Relaxed structures: YHf2Co3

In YHf2Co3, every Hf atom was replaced by Ti or Zr. Each began in the structure of YHf2Co3, and the atoms and the lattice relaxed within its symmetry.

YHf2Co3 (P4/mmm), spin-polarized, relaxed in PBEsol (VASP):
{"group": "P4/mmm", "cell": {"a": 3.146, "c": 9.692}, "sites": [["Co", "1d", 0.5, 0.5, 0.5], ["Co", "2h", 0.5, 0.5, 0.1977], ["Hf", "2g", 0, 0, 0.3391], ["Y", "1a", 0, 0, 0]]}

YTi2Co3 (P4/mmm), relaxed in PBEsol (VASP):
{"group": "P4/mmm", "cell": {"a": 2.966, "c": 9.653}, "sites": [["Co", "1d", 0.5, 0.5, 0.5], ["Co", "2h", 0.5, 0.5, 0.2146], ["Ti", "2g", 0, 0, 0.3447], ["Y", "1a", 0, 0, 0]]}

YTi2Co3 (P4/mmm), held on the lattice of YHf2Co3, spin-polarized, relaxed in PBEsol (VASP):
{"group": "P4/mmm", "cell": {"a": 3.146, "c": 9.692}, "sites": [["Co", "1d", 0.5, 0.5, 0.5], ["Co", "2h", 0.5, 0.5, 0.2162], ["Ti", "2g", 0, 0, 0.3447], ["Y", "1a", 0, 0, 0]]}
